Relaxed structures: VWAl

Films of VWAl with (11-20) faces were cut to different thicknesses. Each has the bulk's composition, and bare surfaces. The in-plane lattice was held at the bulk's, and all atoms relaxed.

The (11-20) surface of VWAl (P3m1), 4.3 Å film, relaxed in r2SCAN (VASP):
6
Lattice="2.6824 0 0 0 7.5433 0 0 0 15.1683" pbc="T T F"
W 2.209 1.204 6.536
V 2.4 3.836 6.568
Al 0.963 6.275 6.57
V 2.4 0.065 8.6
Al 0.963 2.503 8.598
W 2.209 4.975 8.633

The (11-20) surface of VWAl (P3m1), 4.3 Å film, relaxed in PBEsol (GPAW):
6
Lattice="2.6677 0 0 0 7.5191 0 0 0 15.1683" pbc="T T F"
Al 0.945 6.263 6.485
W 2.087 1.216 6.59
V 2.51 3.8 6.594
V 2.51 0.04 8.574
W 2.087 4.975 8.579
Al 0.945 2.504 8.683

The (11-20) surface of VWAl (P3m1), 6.5 Å film, relaxed in r2SCAN (VASP):
9
Lattice="2.6824 0 0 0 7.5433 0 0 0 17.3366" pbc="T T F"
W 2.1 1.227 6.544
Al 0.912 6.293 6.47
V 2.528 3.755 6.565
V 0.03 0.076 8.668
Al 1.005 2.513 8.668
W 1.92 5.034 8.668
W 2.1 1.227 10.793
V 2.528 3.755 10.771
Al 0.912 6.293 10.867

The (11-20) surface of VWAl (P3m1), 6.5 Å film, relaxed in PBEsol (GPAW):
9
Lattice="2.6677 0 0 0 7.5191 0 0 0 17.3366" pbc="T T F"
Al 0.907 6.27 6.46
W 2.087 1.226 6.561
V 2.515 3.741 6.576
V 0.048 0.067 8.668
Al 0.989 2.512 8.668
W 1.903 5.023 8.668
W 2.087 1.226 10.776
V 2.515 3.741 10.761
Al 0.907 6.27 10.876

The (11-20) surface of VWAl (P3m1), 8.7 Å film, relaxed in r2SCAN (VASP):
12
Lattice="2.6824 0 0 0 7.5433 0 0 0 19.5049" pbc="T T F"
V 2.544 3.76 6.547
Al 0.914 6.285 6.453
W 2.081 1.224 6.575
W 1.956 5.03 8.647
V 0.016 0.037 8.664
Al 0.952 2.522 8.667
V 0.016 3.809 10.841
Al 0.952 6.294 10.838
W 1.956 1.258 10.858
W 2.081 4.996 12.93
V 2.544 7.532 12.958
Al 0.914 2.513 13.052

The (11-20) surface of VWAl (P3m1), 8.7 Å film, relaxed in PBEsol (GPAW):
12
Lattice="2.6677 0 0 0 7.5191 0 0 0 19.5049" pbc="T T F"
Al 0.905 6.26 6.443
W 2.046 1.223 6.597
V 2.544 3.738 6.568
W 1.95 5.018 8.645
V 0.024 0.039 8.661
Al 0.946 2.521 8.685
V 0.024 3.799 10.844
Al 0.946 6.28 10.82
W 1.95 1.258 10.86
W 2.046 4.982 12.908
V 2.544 7.498 12.937
Al 0.905 2.5 13.062

The (11-20) surface of VWAl (P3m1), 10.8 Å film, relaxed in r2SCAN (VASP):
15
Lattice="2.6824 0 0 0 7.5433 0 0 0 21.6732" pbc="T T F"
Al 0.915 6.279 6.44
W 2.067 1.225 6.569
V 2.545 3.755 6.55
V 0.021 0.023 8.648
Al 0.954 2.522 8.664
W 1.941 5.035 8.651
W 1.999 1.265 10.837
V 2.681 3.792 10.837
Al 0.932 6.298 10.837
V 0.021 0.023 13.026
Al 0.954 2.522 13.009
W 1.941 5.035 13.022
W 2.067 1.225 15.104
V 2.545 3.755 15.123
Al 0.915 6.279 15.233

The (11-20) surface of VWAl (P3m1), 10.8 Å film, relaxed in PBEsol (GPAW):
15
Lattice="2.6677 0 0 0 7.5191 0 0 0 21.6732" pbc="T T F"
Al 0.905 6.253 6.429
W 2.041 1.223 6.597
V 2.542 3.733 6.578
V 0.036 0.023 8.65
Al 0.948 2.52 8.687
W 1.924 5.025 8.654
W 2.008 1.256 10.837
V 2.65 3.786 10.837
Al 0.924 6.278 10.837
V 0.036 0.023 13.024
Al 0.948 2.52 12.986
W 1.924 5.025 13.019
W 2.041 1.223 15.076
V 2.542 3.733 15.095
Al 0.905 6.253 15.244
